Computed properties of Cd3InGaSnO8 (Cm)

This crystal was built from Cd3Ga2SnO8 (Cm; itself made from InGaZnO4 by substitution) by replacing 50% of the Ga by In in an ordered pattern.

We optimised the atoms and lattice with plane-wave LDA in VASP, keeping the symmetry. We then ran the hybrid HSE06@PBE (GPAW) on the result. For comparison we relaxed it with the machine-learned potential MACE-MPA-0.

Computing times, on virtual CPUs of a shared server
Method | k-points | One run
LDA (VASP) | 7×4×7 | not given
MS2 (GPAW) | 7×4×7 | 24 min on 8 CPUs
HSE06@PBE (GPAW) | 4×3×4 | 28 min on 8 CPUs
MACE-MPA-0 | n/a | under 1 s on 1 CPU
One run is the wall time to compute the 14-atom cell from scratch, at fixed geometry with those k-points, plus any analysis of its bands, orbitals and charges, which differs between methods.

data_Cd3InGaSnO8
_symmetry_space_group_name_H-M 'Cm'
_symmetry_Int_Tables_number 8
_cell_length_a 18.101
_cell_length_b 3.358
_cell_length_c 6.094
_cell_angle_alpha 90
_cell_angle_beta 96.78
_cell_angle_gamma 90
loop_
_atom_site_label
_atom_site_fract_x
_atom_site_fract_y
_atom_site_fract_z
O1 0.4472 0 0.1003
O2 0.0586 0 0.3162
O3 0.1816 0 0.0466
O4 0.2923 0 0.4309
O5 0.9586 0 0.6787
O6 0.569 0 0.9019
O7 0.6622 0 0.5844
O8 0.7843 0 0.9118
In1 0.1754 0 0.3905
Ga1 0.6774 0 0.896
Cd1 0.3285 0 0.1067
Cd2 0.8404 0 0.6227
Cd3 0.5163 0 0.513
Sn1 0.008 0 0.0004

Method | Band gap (eV) | Formation energy (eV/atom) | Volume per atom (Å³) | Bulk modulus (GPa)
LDA | 0.39 | −1.697 | 13.14 | n/a
HSE06@PBE | 1.95 | n/a | n/a | n/a
MACE-MPA-0 | n/a | −1.541 | 14.08 | 126

In LDA the gap is direct; the valence edge is mainly O p; the conduction edge is mainly O s and Cd s.

At 0 K, MACE-MPA-0 finds no imaginary vibration in a supercell of 28 atoms. Its LDA energy of mixing from Cd3Ga2SnO8 and Cd3In2SnO8 in the Cm structure is −14 meV/atom.